Relaxed structures: Cd6S3SeTe2

In Cd6S3SeTe2, every Cd atom was replaced by Mg, Zn, Hg or Pb. Each began in the structure of Cd6S3SeTe2, and the atoms and the lattice relaxed within its symmetry.

Mg6S3SeTe2 (P3m1), relaxed in PBEsol (VASP):
{"group": "P3m1", "cell": {"a": 4.23, "c": 20.43}, "sites": [["Mg", "1a", 0, 0, 0.178], ["Mg", "1a", 0, 0, 0.4925], ["Mg", "1a", 0, 0, 0.8346], ["Mg", "1c", "2/3", "1/3", 0.327], ["Mg", "1c", "2/3", "1/3", 0.6861], ["Mg", "1c", "2/3", "1/3", 0.9843], ["S", "1a", 0, 0, 0.7153], ["S", "1c", "2/3", "1/3", 0.2074], ["S", "1c", "2/3", "1/3", 0.8646], ["Se", "1a", 0, 0, 0.3662], ["Te", "1a", 0, 0, 0.041], ["Te", "1c", "2/3", "1/3", 0.5491]]}

Zn6S3SeTe2 (P3m1), relaxed in PBEsol (VASP):
{"group": "P3m1", "cell": {"a": 3.987, "c": 19.667}, "sites": [["S", "1a", 0, 0, 0.7153], ["S", "1c", "2/3", "1/3", 0.2089], ["S", "1c", "2/3", "1/3", 0.8683], ["Se", "1a", 0, 0, 0.3693], ["Te", "1a", 0, 0, 0.0412], ["Te", "1c", "2/3", "1/3", 0.5476], ["Zn", "1a", 0, 0, 0.1747], ["Zn", "1a", 0, 0, 0.4926], ["Zn", "1a", 0, 0, 0.834], ["Zn", "1c", "2/3", "1/3", 0.3272], ["Zn", "1c", "2/3", "1/3", 0.6811], ["Zn", "1c", "2/3", "1/3", 0.9857]]}

Hg6S3SeTe2 (P3m1), relaxed in PBEsol (VASP):
{"group": "P3m1", "cell": {"a": 4.337, "c": 21.383}, "sites": [["Hg", "1a", 0, 0, 0.1734], ["Hg", "1a", 0, 0, 0.4932], ["Hg", "1a", 0, 0, 0.8345], ["Hg", "1c", "2/3", "1/3", 0.3277], ["Hg", "1c", "2/3", "1/3", 0.68], ["Hg", "1c", "2/3", "1/3", 0.9868], ["S", "1a", 0, 0, 0.7145], ["S", "1c", "2/3", "1/3", 0.2082], ["S", "1c", "2/3", "1/3", 0.8683], ["Se", "1a", 0, 0, 0.37], ["Te", "1a", 0, 0, 0.0416], ["Te", "1c", "2/3", "1/3", 0.5479]]}

Hg6S3SeTe2 (P3m1), held on the lattice of Cd6S3SeTe2, relaxed in PBEsol (VASP):
{"group": "P3m1", "cell": {"a": 4.305, "c": 21.183}, "sites": [["Hg", "1a", 0, 0, 0.1737], ["Hg", "1a", 0, 0, 0.4932], ["Hg", "1a", 0, 0, 0.8348], ["Hg", "1c", "2/3", "1/3", 0.3276], ["Hg", "1c", "2/3", "1/3", 0.6804], ["Hg", "1c", "2/3", "1/3", 0.9865], ["S", "1a", 0, 0, 0.7143], ["S", "1c", "2/3", "1/3", 0.2079], ["S", "1c", "2/3", "1/3", 0.8678], ["Se", "1a", 0, 0, 0.3698], ["Te", "1a", 0, 0, 0.0417], ["Te", "1c", "2/3", "1/3", 0.5482]]}
